Crystal record: Pb2NiF6 (P-3)

Pb2NiF6 was derived from Sn2NiF6 (P-3) by replacing Sn by Pb.

How was it computed?
Our DFT code relaxed the cell in rVV10, with our DFT code's soft PAW datasets, plane waves to 420 eV, Gaussian smearing of 0.02 eV. That geometry also served for the hybrid HSE06 (our DFT code).

Computing times, on virtual CPUs of a shared AMD EPYC server
Method | k-points | One run
rVV10 (our DFT code) | 5×5×6 | 33 s on 1 CPU
r2SCAN+rVV10 (VASP) | 5×5×6 | not given
SCAN0 (VASP) | 3×3×3 | not given
HSE06 (our DFT code) | 3×3×4 | 70 s on 1 CPU
RPA@r2SCAN (VASP) | n/a | not given
PBEsol+DMFT (w2dynamics) | 8×6×6 | not given
One run is the wall time to compute the 9-atom cell from scratch, at fixed geometry with those k-points, plus any analysis of its bands, orbitals and charges, which differs between methods. Semilocal runs correct the energies, forces and stresses of HSE06 (our DFT code) for a coarse k-mesh, and a single run's time leaves them out. The RPA's time for a cell covers about twenty starts of its program, on the primitive cell and several k-meshes, which count as one run. DMFT's k-points and times are for primitive cells, which can have fewer atoms, and one run covers its bands and all the iterations of its loop.

Spin-orbit coupling is left out of the properties listed below, though the crystal holds Pb. The HSE06 k-mesh is coarse, which can put its gap about 0.05 eV off. Bulk Pb2NiF6 was computed with parallel spins. At its relaxed geometry under rVV10, the lower of two antiparallel starts ends within 15 meV per magnetic atom, so the true order is left open. The geometry comes from the rVV10 functional, which tends to make lattice constants too large, by up to about 3%.

Where are the atoms?
The crystal is trigonal (P-3). Its primitive cell in extended XYZ format, in Å:
9
Lattice="5.8505 0 0 -2.9253 5.0667 0 0 0 4.2105" pbc="T T T"
F 1.212 4.523 0.987
F 1.714 0.544 3.224
F 0.386 1.756 0.987
F 2.539 3.311 3.224
F -1.598 3.854 0.987
F 4.523 1.212 3.224
Ni 0 0 0
Pb 0 3.378 3.099
Pb 2.925 1.689 1.112

What does the calculation predict?
Method | Band gap (eV) | Formation energy (eV/atom) | Spin moment per atom (μB) | Volume per atom (Å³)
rVV10 | 1.69 | −2.292 | 0.22 | 13.87
HSE06 | 5.47 | n/a | 0.22 | n/a

In rVV10 the valence edge is mainly Ni d; the conduction edge is mainly Ni d. SCAN0 typically makes a semiconductor's gap 0.7 eV too wide. The hybrid SCAN0 in the program VASP disagrees on the band gap, giving 6.85 eV. The Bethe-Salpeter method HSE06+BSE in the program VASP has no result, as its attraction between an electron and a hole came out nearly as large as the gap, or larger. Dynamical mean-field theory (PBEsol+DMFT in w2dynamics; U = 8.9 eV and J = 0.93 eV on Ni d; a static U of 12 eV on F p) describes the paramagnet at 600 K. Such results depend on U and J, and a gap is typically 0.6 eV off. The paramagnet is an insulator, whose states are 95% Ni d just below the gap and 49% just above. It has a gap of about 5.4 eV and unscreened d moments of up to 1.9 μB.

What is known of its stability?
At 0 K, rVV10 finds no imaginary vibration at the zone centre. The RPA's numerical error is about 5 meV per atom in a crystal with a clear gap and 15 in one without (40 in a magnetic metal), or at times three times that, so it doesn't resolve smaller differences. Its formation energies count from magnetic elements whose own energies can be 0.1 to 0.2 eV per atom off. In RPA@r2SCAN (VASP), at the rVV10 geometry and so with some strain energy, this crystal's formation energy from the elements is −2.320 eV/atom.